Relaxed structures: RhCu4

One point defect at a time was put into RhCu4: Rh vacancy; O interstitial. The perfect cell has 30 atoms. Its lattice was held, and the atoms relaxed.

A neutral Rh vacancy in RhCu4 (I4/m), 30-atom cell, relaxed in r2SCAN:
{"group": "C2/m", "cell": {"a": 8.074, "b": 11.05, "c": 8.073, "beta": 90.01}, "sites": [["Cu", "4i", 0.1019, 0, 0.7048], ["Cu", "4i", 0.1025, 0.5, 0.1983], ["Cu", "4i", 0.1987, 0, 0.3956], ["Cu", "4i", 0.2042, 0.5, 0.8997], ["Cu", "8j", 0.0991, 0.1634, 0.1955], ["Cu", "8j", 0.105, 0.3328, 0.7005], ["Cu", "8j", 0.1985, 0.1648, 0.8992], ["Cu", "8j", 0.1988, 0.3333, 0.3954], ["Rh", "2d", 0, 0.5, 0.5], ["Rh", "4g", 0, 0.3324, 0], ["Rh", "4h", 0, 0.1656, 0.5]]}

A neutral Rh vacancy in RhCu4 (I4/m), 30-atom cell, relaxed in PBEsol:
{"group": "C2/m", "cell": {"a": 8.04, "b": 11.009, "c": 8.039, "beta": 90.01}, "sites": [["Cu", "4i", 0.1017, 0, 0.705], ["Cu", "4i", 0.1022, 0.5, 0.1984], ["Cu", "4i", 0.1987, 0, 0.3959], ["Cu", "4i", 0.2046, 0.5, 0.8999], ["Cu", "8j", 0.099, 0.1635, 0.1956], ["Cu", "8j", 0.1049, 0.3328, 0.7005], ["Cu", "8j", 0.1984, 0.1649, 0.8994], ["Cu", "8j", 0.1988, 0.3333, 0.3956], ["Rh", "2d", 0, 0.5, 0.5], ["Rh", "4g", 0, 0.3325, 0], ["Rh", "4h", 0, 0.1657, 0.5]]}

A neutral O interstitial in RhCu4 (I4/m), 30-atom cell, relaxed in r2SCAN:
31
Lattice="2.8543 2.8546 -5.5248 2.8543 2.8546 5.5248 5.7082 -5.7088 0" pbc="T T T"
Cu 6.809 -2.291 -3.691
Rh 5.682 0.009 -3.678
Cu 4.571 2.303 -3.684
Cu 6.228 -3.932 -1.831
Cu 5.107 -1.712 -1.831
O 9.281 -1.067 -1.831
Cu 7.32 -0.561 -1.831
Cu 3.994 0.533 -1.831
Cu 6.267 1.687 -1.831
Rh 2.807 2.73 -1.831
Cu 5.371 3.896 -1.831
Rh 5.711 -5.675 -0.011
Cu 4.537 -3.348 0.008
Cu 6.809 -2.291 0.029
Cu 3.378 -1.101 0.025
Rh 5.682 0.009 0.016
Cu 7.974 1.169 0.011
Cu 4.571 2.303 0.022
Cu 6.832 3.425 0.044
Cu 9.058 -1.121 0.127
Cu 2.298 1.139 0.053
Cu 6.204 -3.975 1.735
Cu 3.978 0.57 1.819
Cu 6.233 1.754 1.838
Cu 5.152 3.994 1.81
Rh 8.565 -2.82 1.874
Cu 5.12 -1.686 1.852
Cu 7.391 -0.493 1.855
Cu 6.837 -2.035 3.694
Rh 5.613 0.116 3.694
Cu 4.6 2.429 3.694

A neutral O interstitial in RhCu4 (I4/m), 30-atom cell, relaxed in PBEsol:
31
Lattice="2.8422 2.8428 -5.5044 2.8422 2.8428 5.5044 5.6837 -5.685 0" pbc="T T T"
Cu 6.783 -2.279 -3.675
Rh 5.658 0.011 -3.666
Cu 4.548 2.296 -3.671
Cu 6.205 -3.915 -1.824
Cu 5.086 -1.702 -1.824
O 9.241 -1.063 -1.824
Cu 7.292 -0.556 -1.824
Cu 3.976 0.535 -1.824
Cu 6.242 1.678 -1.824
Rh 2.798 2.728 -1.824
Cu 5.345 3.876 -1.824
Rh 5.679 -5.655 -0.016
Cu 4.518 -3.333 0.008
Cu 6.783 -2.279 0.026
Cu 3.365 -1.096 0.024
Rh 5.658 0.011 0.017
Cu 2.285 1.136 0.048
Cu 7.943 1.162 0.009
Cu 4.548 2.296 0.023
Cu 6.804 3.41 0.044
Cu 9.021 -1.12 0.128
Cu 6.179 -3.963 1.728
Cu 5.101 -1.681 1.847
Cu 7.36 -0.49 1.848
Cu 3.962 0.568 1.812
Cu 6.207 1.747 1.832
Cu 5.127 3.978 1.808
Rh 8.521 -2.813 1.872
Cu 6.808 -2.026 3.68
Rh 5.592 0.115 3.68
Cu 4.578 2.413 3.68
